Relaxed structures from a DFT study of interstitial Pt in SiC (F-43m)

They can include metastable forms and reference structures, such as a clean host or a free molecule. Learned potentials proposed many of the starting structures, and made any amorphous part.

A periodic cell (C72PtSi72, charge +1, atomic moments summing to 0.6 μB), relaxed in r2SCAN:
145
Lattice="-8.7134 -6.535 6.535 -8.7134 -6.535 -6.535 8.7134 -6.535 6.535" pbc="T T T"
Si -6.737 -6.529 -4.416
C -5.811 -5.065 -3.491
C -9.803 -9.801 -3.264
C -7.653 -7.632 -3.253
Si -13.074 -10.872 -2.188
Si -8.701 -10.884 -2.182
Si -4.354 -10.906 -2.162
Si -10.887 -8.701 -2.184
Si -6.524 -8.708 -2.177
Si -4.132 -6.756 -1.796
C -5.445 -11.984 -1.077
C -11.98 -9.782 -1.105
C -7.615 -9.794 -1.089
C -3.264 -9.829 -1.058
C -9.801 -7.62 -1.084
C -5.456 -7.686 -0.98
C -3.206 -5.431 -0.982
Si -4.356 -13.07 0.012
Si -10.865 -10.858 -0.037
Si -6.536 -10.894 0.005
Si -2.177 -10.911 0.017
Si -8.706 -8.705 0
Si 0.015 -8.715 0.017
Si -6.542 -6.526 0.036
Si -0.005 -4.357 0.001
Si -4.365 -4.344 0.035
Si -2.185 -2.179 0.001
Si -4.347 -8.774 0.076
Si -2.12 -6.545 0.075
C -11.944 -11.945 0.997
C 1.013 -11.948 1.02
C -5.45 -14.152 1.097
C -7.63 -11.978 1.089
C -3.264 -11.99 1.102
C -9.797 -9.791 1.086
C -5.451 -9.834 1.125
C -1.1 -9.794 1.09
C -7.626 -7.624 1.101
C -3.263 -7.63 1.113
C 1.087 -7.605 1.092
C -5.445 -5.443 1.105
C -1.067 -5.434 1.124
C -3.27 -3.256 1.101
C 1.083 -3.273 1.087
C -1.09 -1.093 1.086
Si -13.079 -10.696 2.119
Si -4.358 -15.237 2.184
Si -10.765 -13.074 2.153
Si -6.541 -13.067 2.179
Si -2.174 -13.073 2.182
Si -8.708 -10.879 2.174
Si -4.354 -10.912 2.196
Si -0.025 -10.866 2.179
Si -10.882 -8.696 2.172
Si -6.538 -8.718 2.188
Si -2.176 -8.715 2.194
Si 2.158 -8.683 2.178
Si -8.714 -6.538 2.183
Si -4.357 -6.534 2.192
Si 0.011 -6.526 2.196
Si 2.171 -4.367 2.174
Si -2.181 -4.348 2.189
Si -0.014 -2.192 2.175
Pt -13.184 -12.99 2.641
C -5.452 -16.325 3.266
C -11.796 -14.339 3.271
C -7.633 -14.156 3.265
C -3.264 -14.154 3.266
C -9.788 -11.973 3.277
C -5.451 -11.988 3.268
C -1.084 -11.979 3.269
C -11.974 -9.774 3.28
C -7.629 -9.802 3.269
C -3.263 -9.813 3.27
C 1.026 -9.734 3.266
C -9.808 -7.619 3.267
C -5.444 -7.63 3.27
C -1.102 -7.601 3.27
C 3.268 -7.622 3.269
C -3.275 -5.434 3.271
C 1.101 -5.444 3.276
C 3.261 -3.287 3.279
Si -4.357 -13.065 4.346
Si -6.54 -10.9 4.348
Si -8.728 -8.719 4.349
Si -4.356 -8.728 4.347
Si -6.542 -6.544 4.347
Si -2.178 -6.518 4.348
Si -10.819 -15.325 4.423
Si -6.541 -15.238 4.351
Si -8.706 -13.074 4.369
Si -0.01 -13.061 4.371
Si -10.898 -10.899 4.357
Si -2.175 -10.894 4.359
Si 2.081 -10.792 4.401
Si -0.031 -8.676 4.364
Si 4.349 -8.7 4.37
Si 2.185 -6.533 4.362
C -7.63 -16.331 5.436
C -5.454 -14.136 5.424
C -7.629 -11.976 5.447
C -3.263 -11.99 5.437
C -9.814 -9.807 5.444
C -5.449 -9.819 5.429
C -1.087 -9.802 5.447
C -7.641 -7.632 5.43
C -3.255 -7.635 5.422
C 1.095 -7.619 5.445
C -5.46 -5.432 5.423
C -1.076 -5.436 5.433
C -9.78 -14.165 5.476
C 1.085 -11.979 5.464
C 3.266 -9.793 5.464
C 5.441 -7.621 5.453
Si -4.356 -6.534 6.439
Si -6.547 -17.412 6.509
Si -4.357 -15.205 6.493
Si -6.539 -13.062 6.53
Si -2.177 -13.069 6.535
Si -4.359 -10.912 6.512
Si -0.008 -10.89 6.549
Si -6.562 -8.745 6.496
Si -2.175 -8.72 6.522
Si 0.014 -6.527 6.518
Si 2.177 -8.702 6.55
C -5.478 -7.665 7.524
C -5.477 -16.259 7.554
C -3.27 -14.154 7.619
C -5.446 -11.98 7.619
C -1.088 -11.987 7.628
C -3.249 -9.839 7.593
C 1.092 -9.805 7.628
C -1.058 -7.643 7.593
Si -4.36 -13.069 8.709
Si -2.168 -10.909 8.717
Si 2.177 -10.889 8.721
Si -4.35 -8.85 8.689
Si 0.009 -8.727 8.717
C -3.276 -11.981 9.801
C 1.095 -11.99 9.8
C -1.062 -9.836 9.807
Si -2.192 -13.072 10.886
Si 0.012 -10.912 10.891
C -1.108 -11.985 11.965
Si -0.037 -13.08 13.031

A periodic cell (C36PtSi36, charge +2), relaxed in r2SCAN:
73
Lattice="0 -4.3567 8.7134 8.7134 0 4.3567 -4.3567 8.7134 0" pbc="T T T"
C 1.116 1.095 1.061
C -0.887 3.553 1.201
Si 2.182 0.003 2.16
Si 0.04 2.199 2.159
Si -2.156 4.442 2.188
Si 0.012 6.55 2.154
C 3.287 5.466 3.249
C 1.079 -1.067 3.251
C -1.078 1.107 3.256
C 3.248 1.095 3.255
C 1.113 3.291 3.261
C -1.062 5.524 3.297
C 1.145 7.698 3.297
Si 6.533 0.229 4.287
Si -2.164 2.21 4.347
Si 0.004 4.373 4.335
Si 2.183 6.43 4.342
Si 4.138 -0.054 4.376
Si 0.014 0.01 4.366
Si 2.177 2.2 4.358
Si 4.37 4.378 4.37
Si -2.21 6.529 4.357
Pt 6.43 2.449 4.712
C 1.1 1.099 5.436
C -1.062 3.28 5.417
C 3.269 3.281 5.437
C -3.266 5.442 5.433
C 1.093 5.449 5.445
C 5.446 5.506 5.435
C 3.219 7.714 5.369
C 3.192 -1.144 5.463
C 5.26 0.86 5.527
Si 0.012 -2.178 6.537
Si 2.167 0.002 6.539
Si 0.018 2.196 6.515
Si 4.36 2.202 6.523
Si -2.143 4.359 6.496
Si 2.188 4.358 6.529
Si -0.012 6.523 6.531
Si 4.376 6.558 6.532
Si 6.508 -0.03 6.706
C 1.096 -1.089 7.631
C -1.037 1.095 7.61
C 3.278 1.081 7.603
C -3.169 3.21 7.583
C 1.105 3.278 7.608
C 5.482 3.291 7.6
C -1.081 5.441 7.613
C 3.276 5.471 7.595
C 5.428 -1.131 7.661
Si -4.144 4.32 8.632
Si 2.205 -2.163 8.693
Si 6.555 -2.184 8.721
Si 4.354 0.009 8.719
Si 0.092 0.077 8.701
Si -2.117 2.158 8.697
Si 2.213 2.179 8.662
Si 0.01 4.355 8.686
Si 4.396 4.369 8.675
C 3.325 3.223 9.702
C 5.46 -3.276 9.784
C 3.277 -1.09 9.794
C 7.635 -1.096 9.806
C 5.473 1.094 9.77
C 1.166 1.167 9.808
C -1.064 3.282 9.799
Si 2.256 4.314 10.663
Si 4.366 -2.184 10.888
Si 2.201 0.014 10.875
Si 6.573 0.02 10.884
Si 4.399 2.17 10.858
C 7.776 -3.504 11.825
C 5.369 -0.987 11.895

A periodic cell (C36PtSi36, charge +2), relaxed in r2SCAN:
73
Lattice="0 -4.3567 8.7134 8.7134 0 4.3567 -4.3567 8.7134 0" pbc="T T T"
Si -0.042 0.112 0.112
C 1.118 1.146 1.141
C -1.086 3.255 1.097
Si 2.2 0.021 2.199
Si 0.011 2.19 2.191
Si -2.17 4.344 2.179
Si 2.135 4.295 2.171
Si 0.045 6.53 2.206
C 1.103 -1.084 3.248
C -1.059 1.057 3.229
C 3.286 1.095 3.274
C 1.087 3.245 3.266
C -1.077 5.442 3.256
C 3.193 5.383 3.273
C 1.11 7.626 3.281
Si 0.017 -0.012 4.344
Si 2.193 2.174 4.349
Si 0.046 4.376 4.313
Si 4.365 4.352 4.35
Si -2.166 6.554 4.32
Si 4.365 0.001 4.355
Si 6.532 2.175 4.368
Si 2.176 6.544 4.359
C 3.278 -1.1 5.432
C 1.11 1.066 5.421
C 5.447 1.083 5.447
C -0.98 3.282 5.406
C 3.269 3.269 5.433
C 1.099 5.448 5.443
C -3.277 5.48 5.41
C 3.273 7.618 5.446
C 5.438 5.426 5.471
Si 0.009 -2.18 6.537
Si 2.178 -0.024 6.512
Si 6.529 -0.01 6.522
Si 0.095 2.159 6.522
Si 4.34 2.17 6.51
Si 2.193 4.361 6.523
Si -2.098 4.586 6.47
Si 0.029 6.548 6.508
Si 4.361 6.536 6.544
Pt -2.648 2.401 6.576
C 1.103 -1.11 7.621
C 5.459 -1.094 7.617
C 3.245 1.078 7.594
C 1.088 3.279 7.602
C 5.431 3.262 7.599
C 3.273 5.442 7.619
C -1.015 1.053 7.65
C -1.036 5.495 7.657
C -3.068 3.548 8.05
Si 6.534 2.141 8.544
Si 4.293 -0.061 8.644
Si 2.183 -2.169 8.731
Si 6.546 -2.191 8.708
Si 0.027 -0.04 8.729
Si 2.125 2.162 8.657
Si 4.357 4.347 8.702
Si 0.031 4.36 8.723
Si -2.102 2.151 8.912
C 5.467 0.925 9.65
C 3.179 3.275 9.74
C 5.459 -3.258 9.805
C 3.265 -1.099 9.805
C 7.654 -1.115 9.784
C 1.095 1.073 9.802
C -1.011 3.293 9.868
Si 3.993 1.964 10.672
Si 4.359 -2.185 10.888
Si 6.563 -0.121 10.889
Si 2.164 4.366 10.901
C 7.625 -3.264 11.98
C 5.445 -1.102 11.986

A periodic cell (C36PtSi36), relaxed in r2SCAN:
73
Lattice="0 -4.3567 8.7134 8.7134 0 4.3567 -4.3567 8.7134 0" pbc="T T T"
Si 0.028 0.011 0.016
C 1.122 1.104 1.074
C -1.062 3.302 1.057
Si 0.057 2.231 2.13
Si -2.16 4.385 2.142
Si 2.209 0.017 2.154
Si 0.017 6.552 2.171
C -0.998 1.183 3.139
C 1.134 -1.103 3.221
C 3.279 1.11 3.247
C -1.07 5.447 3.245
C 1.116 3.295 3.252
C 3.259 5.47 3.282
C 1.094 7.636 3.272
Si 0.155 -0.004 4.332
Si 4.348 0.012 4.338
Si 2.203 2.205 4.335
Si -2.181 2.33 4.33
Si 0.02 4.364 4.332
Si -2.165 6.52 4.336
Si 6.559 2.19 4.358
Si 4.353 4.384 4.357
Si 2.172 6.54 4.359
C 3.252 -1.086 5.409
C 1.124 1.116 5.434
C 5.435 1.116 5.413
C -1.055 3.288 5.442
C 3.275 3.286 5.426
C -3.22 5.413 5.443
C 1.087 5.441 5.423
C 5.459 5.467 5.423
C 3.287 7.617 5.424
Si 6.535 0.013 6.41
Si 2.187 0.005 6.513
Si 0.018 2.189 6.515
Si 4.36 2.202 6.512
Si -2.154 4.347 6.54
Si 2.179 4.359 6.506
Si -0.034 6.504 6.485
Si 4.369 6.545 6.518
Si 0.089 -2.239 6.596
C 5.344 -1.139 7.468
C 1.143 -1.083 7.643
C 3.236 1.14 7.581
C -3.253 3.299 7.643
C 1.093 3.29 7.607
C 5.443 3.314 7.572
C -1.084 5.44 7.616
C 3.298 5.421 7.58
C -1.039 1.135 7.656
Si 6.569 -2.328 8.707
Si 2.214 -2.177 8.713
Si 0.049 0.022 8.711
Si 4.211 0.05 8.692
Si -2.165 2.211 8.718
Si 2.179 2.224 8.708
Si 0.005 4.363 8.701
Si 4.371 4.366 8.711
Pt 6.527 -0.04 8.882
C 5.435 -3.276 9.816
C 3.262 -1.076 9.814
C 1.119 1.115 9.802
C 5.274 1.31 9.825
C -1.068 3.282 9.795
C 3.247 3.322 9.807
C 7.848 -1.255 9.87
Si 4.375 -2.149 10.88
Si 2.196 0.032 10.899
Si 4.312 2.257 10.947
Si 2.179 4.379 10.911
Si 6.577 0.003 11.077
C 7.646 -3.278 12.012
C 5.44 -1.09 12.015

A periodic cell (C36PtSi36, charge +1, atomic moments summing to 0.6 μB), relaxed in r2SCAN:
73
Lattice="0 -4.3567 8.7134 8.7134 0 4.3567 -4.3567 8.7134 0" pbc="T T T"
C 1.084 1.078 1.087
C -1.093 3.225 1.099
Si -2.172 4.35 2.15
Si 0.011 6.545 2.138
Si 2.166 -0.011 2.169
Si 0.002 2.155 2.167
C 1.074 -1.098 3.249
C -1.088 1.019 3.184
C 1.093 3.242 3.243
C -1.089 5.478 3.191
C 1.096 7.609 3.246
C 3.257 1.057 3.253
C 3.25 5.419 3.272
Si 0.084 4.456 4.244
Si -0.018 -0.021 4.348
Si 4.35 -0.034 4.332
Si 2.184 2.158 4.327
Si -2.185 6.527 4.319
Si 2.193 6.537 4.342
Si 8.69 0.015 4.371
Si 6.522 2.143 4.367
Si 4.343 4.339 4.35
C 3.283 -1.142 5.419
C 1.159 1.012 5.416
C 5.427 1.05 5.432
C 3.246 3.246 5.415
C -1.069 3.787 5.369
C 5.421 5.423 5.446
C -3.328 5.492 5.414
C 1.137 5.464 5.424
C 3.268 7.6 5.422
Pt -1.805 2.181 6.163
Si -0.03 -2.179 6.53
Si 2.215 -0.078 6.517
Si 6.521 -0.065 6.481
Si 4.311 2.145 6.479
Si 2.193 4.353 6.507
Si 0.016 6.506 6.51
Si 4.343 6.522 6.529
Si -2.224 4.559 6.559
Si 0.305 1.986 6.698
C 5.389 3.27 7.546
C 1.095 -1.127 7.618
C 5.444 -1.123 7.599
C 3.259 1.05 7.602
C 3.262 5.428 7.609
C -3.311 3.296 7.658
C 1.155 3.27 7.655
C -1.072 5.484 7.659
C -1.086 0.955 7.758
Si 6.362 2.004 8.406
Si 2.173 -2.194 8.732
Si 6.523 -2.211 8.689
Si 4.311 -0.084 8.674
Si 2.219 2.149 8.734
Si -0.003 4.35 8.702
Si 4.346 4.351 8.703
Si 0.033 -0.075 8.754
Si -2.197 2.174 8.79
C 5.442 -3.285 9.792
C 3.253 -1.125 9.8
C 7.606 -1.121 9.78
C 5.298 0.966 9.787
C 1.108 1.065 9.8
C -1.084 3.275 9.787
C 3.27 3.265 9.8
Si 4.336 -2.22 10.881
Si 6.497 -0.175 10.902
Si 2.19 -0.027 10.882
Si 4.274 2.17 10.905
Si 2.171 4.354 10.885
C 7.608 -3.272 11.976
C 5.405 -1.152 12.003

A periodic cell (C36PtSi36, charge +1, atomic moments summing to 0.6 μB), relaxed in r2SCAN:
73
Lattice="0 -4.3567 8.7134 8.7134 0 4.3567 -4.3567 8.7134 0" pbc="T T T"
C 1.09 1.101 1.087
C -1.086 3.251 1.116
Si 0.024 6.576 2.145
Si 2.173 0.022 2.174
Si 0.01 2.176 2.181
Si -2.182 4.382 2.156
C 1.073 -1.059 3.249
C -1.086 1.081 3.234
C -1.091 5.522 3.184
C 3.266 1.089 3.257
C 1.096 3.268 3.254
C 3.256 5.445 3.277
C 1.103 7.641 3.256
Si 0.04 4.462 4.245
Si 4.362 0.003 4.34
Si 2.192 2.185 4.334
Si -2.183 6.57 4.313
Si -0.014 0.015 4.359
Si 8.682 0.042 4.377
Si 6.526 2.182 4.372
Si 4.345 4.367 4.354
Si 2.184 6.553 4.352
C -1.314 3.654 5.066
C 3.297 -1.115 5.42
C 1.183 1.027 5.424
C 5.435 1.089 5.443
C 3.252 3.272 5.418
C -3.332 5.535 5.402
C 1.107 5.451 5.429
C 3.253 7.638 5.442
C 5.412 5.454 5.456
Pt -1.724 2.265 6.406
Si -0.027 -2.143 6.537
Si 2.239 -0.06 6.526
Si 6.524 -0.008 6.518
Si 4.319 2.177 6.492
Si 2.2 4.37 6.511
Si -2.23 4.561 6.514
Si 0.024 6.532 6.51
Si 4.336 6.559 6.536
Si 0.375 1.963 6.751
C 5.37 3.307 7.544
C 1.115 -1.11 7.624
C 5.443 -1.09 7.608
C 3.27 1.078 7.611
C -1.065 5.474 7.617
C 3.253 5.465 7.607
C -3.345 3.32 7.659
C 1.191 3.287 7.673
C -1.083 0.924 7.804
Si 6.473 2.193 8.502
Si 2.19 -2.185 8.72
Si 6.523 -2.176 8.694
Si 4.336 -0.029 8.689
Si 0.006 4.363 8.692
Si 4.336 4.388 8.694
Si 0.065 -0.063 8.781
Si -2.197 2.2 8.828
Si 2.244 2.174 8.753
C 5.441 -3.258 9.788
C 3.268 -1.097 9.797
C 7.608 -1.083 9.786
C 1.127 1.091 9.817
C 5.344 1.06 9.772
C -1.075 3.306 9.794
C 3.279 3.301 9.811
Si 4.345 -2.191 10.882
Si 6.5 -0.119 10.898
Si 2.199 -0.006 10.895
Si 4.28 2.196 10.905
Si 2.176 4.386 10.889
C 7.61 -3.236 11.981
C 5.409 -1.113 11.999

A periodic cell (C36PtSi36, charge +3, net moment 1 μB), relaxed in HSE06:
73
Lattice="0 -4.3567 8.7134 8.7134 0 4.3567 -4.3567 8.7134 0" pbc="T T T"
C 1.086 1.079 1.083
C -1.102 3.232 1.081
Si -2.18 4.339 2.142
Si 0.011 6.547 2.137
Si 2.166 -0.013 2.171
Si -0.008 2.157 2.156
C 1.075 -1.104 3.245
C -1.084 1.007 3.181
C -1.105 5.471 3.192
C 1.095 7.602 3.246
C 3.256 1.057 3.251
C 1.075 3.239 3.255
C 3.25 5.412 3.268
Si 0.119 4.51 4.213
Si -0.011 -0.039 4.342
Si 4.352 -0.034 4.329
Si 2.186 2.152 4.329
Si 4.343 4.329 4.348
Si -2.183 6.537 4.317
Si 2.196 6.536 4.338
Si 8.67 0.012 4.391
Si 6.517 2.136 4.36
C 3.289 -1.147 5.418
C 1.158 0.999 5.415
C 5.431 1.045 5.432
C 3.244 3.24 5.413
C -1.073 3.87 5.404
C 5.421 5.414 5.441
C -3.322 5.486 5.404
C 1.139 5.459 5.444
C 3.267 7.584 5.427
Pt -1.774 2.343 6.111
Si -0.042 -2.173 6.535
Si 2.23 -0.09 6.517
Si 6.52 -0.081 6.471
Si 4.307 2.139 6.466
Si 2.202 4.337 6.513
Si 0.021 6.517 6.514
Si 4.346 6.511 6.532
Si 0.333 1.923 6.727
Si -2.326 4.614 6.668
C 1.091 -1.122 7.614
C 5.45 -1.121 7.609
C 3.27 1.05 7.609
C 1.143 3.251 7.648
C 5.395 3.251 7.552
C 3.266 5.415 7.611
C -1.116 0.996 7.676
C -3.312 3.279 7.668
C -1.061 5.485 7.664
Si 6.323 1.933 8.364
Si 2.167 -2.176 8.744
Si 6.526 -2.223 8.69
Si 0.024 -0.073 8.744
Si 4.323 -0.081 8.674
Si 2.224 2.144 8.739
Si 0.003 4.336 8.715
Si 4.34 4.335 8.698
Si -2.198 2.169 8.802
C 5.444 -3.293 9.789
C 3.272 -1.108 9.811
C 7.605 -1.119 9.777
C 5.38 1.002 9.818
C 1.093 1.064 9.787
C -1.09 3.268 9.789
C 3.273 3.257 9.802
Si 4.345 -2.227 10.884
Si 6.502 -0.172 10.902
Si 2.181 -0.022 10.879
Si 4.265 2.167 10.907
Si 2.17 4.346 10.885
C 7.613 -3.282 11.974
C 5.412 -1.15 11.997

A periodic cell (C36PtSi36, charge +2), relaxed in HSE06:
73
Lattice="0 -4.3567 8.7134 8.7134 0 4.3567 -4.3567 8.7134 0" pbc="T T T"
C 1.084 1.08 1.088
C -1.103 3.231 1.085
Si -2.184 4.344 2.139
Si 0.004 6.541 2.14
Si 2.164 -0.014 2.17
Si -0.006 2.156 2.157
C 1.073 -1.102 3.248
C -1.088 1.003 3.168
C -1.108 5.464 3.196
C 1.091 7.6 3.248
C 3.258 1.055 3.252
C 1.078 3.238 3.252
C 3.251 5.418 3.265
Si 0.097 4.479 4.231
Si -0.017 -0.03 4.346
Si 4.349 -0.039 4.332
Si 2.184 2.151 4.326
Si 4.339 4.336 4.348
Si -2.192 6.528 4.325
Si 2.193 6.529 4.338
Si 8.686 0.012 4.375
Si 6.516 2.138 4.362
C 3.29 -1.155 5.421
C 1.173 0.993 5.419
C 5.426 1.045 5.432
C 3.24 3.242 5.411
C -1.094 3.887 5.425
C 5.422 5.423 5.435
C -3.343 5.499 5.414
C 1.135 5.452 5.443
C 3.269 7.585 5.417
Pt -1.713 2.26 6.059
Si -0.045 -2.174 6.532
Si 2.23 -0.097 6.521
Si 6.521 -0.084 6.467
Si 4.301 2.141 6.468
Si 2.201 4.34 6.516
Si 0.015 6.504 6.521
Si 4.346 6.515 6.528
Si -2.279 4.605 6.62
Si 0.351 1.934 6.732
C 5.384 3.261 7.54
C 1.09 -1.125 7.618
C 5.448 -1.122 7.606
C 3.267 1.048 7.613
C 3.266 5.421 7.61
C -1.106 0.995 7.694
C -3.297 3.294 7.65
C 1.158 3.258 7.663
C -1.07 5.494 7.682
Si 6.32 1.945 8.352
Si 2.172 -2.179 8.748
Si 6.525 -2.218 8.691
Si 0.021 -0.071 8.742
Si 4.324 -0.082 8.684
Si 2.228 2.146 8.749
Si -0.003 4.342 8.715
Si 4.341 4.344 8.706
Si -2.201 2.179 8.777
C 5.443 -3.291 9.794
C 3.263 -1.111 9.812
C 7.598 -1.115 9.78
C 5.361 1.006 9.806
C 1.092 1.063 9.793
C -1.092 3.267 9.79
C 3.276 3.26 9.809
Si 4.341 -2.223 10.883
Si 6.499 -0.163 10.901
Si 2.181 -0.023 10.885
Si 4.289 2.176 10.913
Si 2.17 4.347 10.889
C 7.605 -3.277 11.978
C 5.409 -1.145 11.998

A periodic cell (C36PtSi36, charge +1, net moment 1 μB), relaxed in HSE06:
73
Lattice="0 -4.3567 8.7134 8.7134 0 4.3567 -4.3567 8.7134 0" pbc="T T T"
C 1 1.138 1.025
C -1.118 3.285 1.075
Si 1.958 0.019 2.123
Si -0.033 2.224 2.178
Si -2.201 4.362 2.173
Si 2.157 4.378 2.174
Si -0.015 6.41 2.159
Pt 4.221 0.087 2.624
C 2.897 1.474 3.044
C 1.05 -1.081 3.291
C -1.065 1.116 3.298
C 1.015 3.351 3.266
C 3.282 5.421 3.268
C -1.128 5.452 3.281
C 1.255 7.463 3.269
Si 6.523 2.179 4.343
Si -0.002 0.026 4.384
Si -2.181 2.197 4.364
Si 2.072 2.291 4.397
Si -0.041 4.391 4.38
Si 4.356 4.355 4.364
Si 2.237 6.47 4.416
Si -2.18 6.564 4.36
Si 4.578 -0.206 4.723
C 5.43 5.45 5.447
C -3.274 5.464 5.44
C 3.253 -1.133 5.546
C 1.081 1.107 5.463
C 5.508 1.115 5.538
C -1.106 3.282 5.46
C 3.266 3.281 5.454
C 1.084 5.434 5.481
C 3.286 7.625 5.468
Si -0.001 -2.158 6.523
Si -0.02 2.186 6.543
Si -2.205 4.364 6.533
Si 4.355 6.525 6.547
Si 2.166 0.026 6.556
Si 6.597 0.01 6.594
Si 4.35 2.204 6.55
Si 2.182 4.356 6.554
Si 0.004 6.498 6.601
C 1.07 -1.073 7.609
C 5.455 -1.073 7.625
C -1.109 1.095 7.616
C 3.263 1.119 7.607
C -3.297 3.27 7.61
C 1.088 3.26 7.614
C 5.446 3.279 7.626
C -1.121 5.439 7.638
C 3.27 5.448 7.623
Si -0.014 4.347 8.641
Si 2.152 -2.154 8.694
Si 6.561 -2.15 8.697
Si -0.024 -0.001 8.692
Si 4.358 0.046 8.676
Si -2.218 2.163 8.684
Si 2.172 2.185 8.701
Si 4.369 4.37 8.701
C 5.472 -3.235 9.721
C 3.232 -1.009 9.727
C -1.139 3.231 9.725
C 7.622 -1.073 9.803
C 1.084 1.077 9.764
C 5.445 1.094 9.793
C 3.289 3.254 9.769
Si 4.344 -1.979 10.829
Si 6.537 0.014 10.882
Si 4.353 2.167 10.883
Si 2.287 4.355 10.857
C 7.616 -3.251 11.964
C 5.452 -1.063 11.986
Si 4.32 4.356 13.039

A periodic cell (C36PtSi36), relaxed in HSE06:
73
Lattice="0 -4.3567 8.7134 8.7134 0 4.3567 -4.3567 8.7134 0" pbc="T T T"
C -1.1 3.237 1.099
C 1.047 1.093 1.153
Si 2.175 -0.015 2.241
Si -0.025 2.156 2.202
Si -2.187 4.284 2.225
Si 2.171 4.305 2.179
Si 0.026 6.478 2.194
C 1.064 -1.103 3.258
C -1.1 1.052 3.274
C 3.276 1.077 3.278
C 1.1 3.224 3.253
C -1.081 5.402 3.273
C 3.23 5.363 3.261
C 1.106 7.586 3.275
Si 4.374 -0.014 4.343
Si 0.051 4.319 4.31
Si -2.171 6.552 4.3
Si -0.017 -0.028 4.367
Si 2.165 2.145 4.365
Si 6.529 2.154 4.363
Si 4.328 4.303 4.367
Si 2.188 6.484 4.352
Si 4.201 8.628 4.419
C -1.04 3.203 5.335
C -3.305 5.474 5.329
C 3.274 -1.087 5.407
C 5.448 1.063 5.448
C 1.103 5.405 5.418
C 1.068 1.062 5.452
C 3.249 3.218 5.453
C 5.4 5.323 5.543
C 3.186 7.567 5.525
Si -1.988 4.529 6.144
Si 0.007 -2.225 6.539
Si 2.177 -0.024 6.517
Si 4.345 2.135 6.534
Si -0.032 2.154 6.545
Si 2.168 4.322 6.523
Si 0.073 6.579 6.464
Si 6.518 -0.015 6.568
Si 4.327 6.491 6.56
C 1.082 -1.109 7.608
C 5.462 -1.084 7.631
C -1.108 1.031 7.626
C 3.263 1.042 7.619
C 1.096 3.218 7.612
C 5.429 3.2 7.644
C 3.233 5.401 7.629
C -0.883 5.635 7.606
Pt -2.17 4.245 8.249
Si 6.531 -2.198 8.715
Si 2.189 -2.096 8.725
Si -0.009 -0.038 8.715
Si 4.363 -0.033 8.708
Si 2.176 2.127 8.704
Si 6.518 2.116 8.705
Si 0.132 4.333 8.738
Si 4.327 4.307 8.69
Si -2.252 1.957 8.78
C 5.473 -3.281 9.841
C 3.287 -1.098 9.824
C 7.623 -1.132 9.811
C 1.093 1.038 9.796
C 5.443 1.038 9.798
C 3.25 3.223 9.788
C -1.059 3.185 9.899
Si 4.357 -2.2 10.902
Si 6.522 -0.047 10.889
Si 4.304 2.085 10.868
Si 2.191 4.314 10.902
C 7.617 -3.305 11.988
C 5.439 -1.12 11.993
C 5.116 2.91 12.204

A periodic cell (C36PtSi36, charge +4), relaxed in HSE06:
73
Lattice="0 -4.3567 8.7134 8.7134 0 4.3567 -4.3567 8.7134 0" pbc="T T T"
Si -0.001 0.003 0.02
C 1.1 1.072 1.105
C -1.085 3.255 1.095
Si 2.227 -0.014 2.142
Si -2.158 4.391 2.135
Si 0.041 2.197 2.172
Si 0.024 6.525 2.185
C 1.202 -1.206 3.176
C -1.077 1.071 3.273
C 3.252 1.055 3.287
C 1.106 3.26 3.259
C -1.063 5.411 3.266
C 3.275 5.438 3.272
C 1.095 7.617 3.275
Si 0.196 -0.197 4.178
Si 2.184 2.193 4.324
Si 0.052 4.354 4.328
Si 4.363 -0.024 4.367
Si 6.548 2.118 4.415
Si 4.31 4.353 4.392
Si -2.117 6.477 4.371
Si 2.177 6.535 4.358
C 5.455 5.437 5.407
C 3.268 -1.104 5.453
Pt -1.08 1.08 5.456
C 1.096 1.075 5.457
C 5.443 1.062 5.48
C -1.074 3.259 5.457
C 3.226 3.258 5.457
C -3.256 5.439 5.451
C 1.092 5.437 5.452
C 3.273 7.621 5.457
Si 6.505 -0.052 6.538
Si 4.312 2.158 6.502
Si 2.213 4.402 6.542
Si -0.004 6.516 6.536
Si 4.361 6.502 6.491
Si 0.038 -2.2 6.583
Si 2.2 -0.048 6.575
Si -2.198 4.363 6.579
Si 0.196 2.355 6.734
C 5.35 3.363 7.528
C 1.107 -1.11 7.644
C 5.438 -1.109 7.631
C -1.07 1.086 7.632
C 3.271 1.084 7.637
C -3.263 3.275 7.643
C -1.075 5.429 7.636
C 3.278 5.482 7.632
C 1.204 3.363 7.735
Si 6.355 2.356 8.536
Si 2.196 -2.197 8.732
Si 6.502 -2.186 8.7
Si 0.047 -0.039 8.736
Si 4.348 -0.044 8.694
Si -2.193 2.212 8.72
Si 4.323 4.401 8.733
Si 2.235 2.166 8.774
Si 0.015 4.393 8.764
C 5.462 -3.256 9.839
C 3.285 -1.1 9.818
C 7.631 -1.097 9.817
C 1.103 1.082 9.803
C 5.448 1.08 9.816
C -1.054 3.248 9.788
C 3.3 3.27 9.828
Si 4.32 -2.227 10.907
Si 2.197 0 10.889
Si 4.357 2.208 10.943
Si 2.187 4.351 10.917
Si 6.352 -0.195 11.086
C 7.629 -3.269 11.995
C 5.354 -1.201 12.099
